Relaxed structures: LiBeN

In LiBeN, every N atom was replaced by P or As. Each began in the structure of LiBeN, and the atoms and the lattice relaxed within its symmetry.

LiBeN (P63/mmc), relaxed in r2SCAN (VASP):
{"group": "P6_3/mmc", "cell": {"a": 2.863, "c": 6.48}, "sites": [["Be", "2c", "1/3", "2/3", 0.25], ["Li", "2a", 0, 0, 0], ["N", "2d", "1/3", "2/3", 0.75]]}

LiBeN (P63/mmc), relaxed in PBEsol (VASP):
{"group": "P6_3/mmc", "cell": {"a": 2.868, "c": 6.465}, "sites": [["Be", "2c", "1/3", "2/3", 0.25], ["Li", "2a", 0, 0, 0], ["N", "2d", "1/3", "2/3", 0.75]]}

LiBeP (P63/mmc), relaxed in r2SCAN (VASP):
{"group": "P6_3/mmc", "cell": {"a": 3.619, "c": 7.424}, "sites": [["Be", "2c", "1/3", "2/3", 0.25], ["Li", "2a", 0, 0, 0], ["P", "2d", "1/3", "2/3", 0.75]]}

LiBeAs (P63/mmc), relaxed in r2SCAN (VASP):
{"group": "P6_3/mmc", "cell": {"a": 3.757, "c": 7.623}, "sites": [["As", "2d", "1/3", "2/3", 0.75], ["Be", "2c", "1/3", "2/3", 0.25], ["Li", "2a", 0, 0, 0]]}

LiBeAs (P63/mmc), relaxed in PBEsol (VASP):
{"group": "P6_3/mmc", "cell": {"a": 3.76, "c": 7.407}, "sites": [["As", "2d", "1/3", "2/3", 0.75], ["Be", "2c", "1/3", "2/3", 0.25], ["Li", "2a", 0, 0, 0]]}
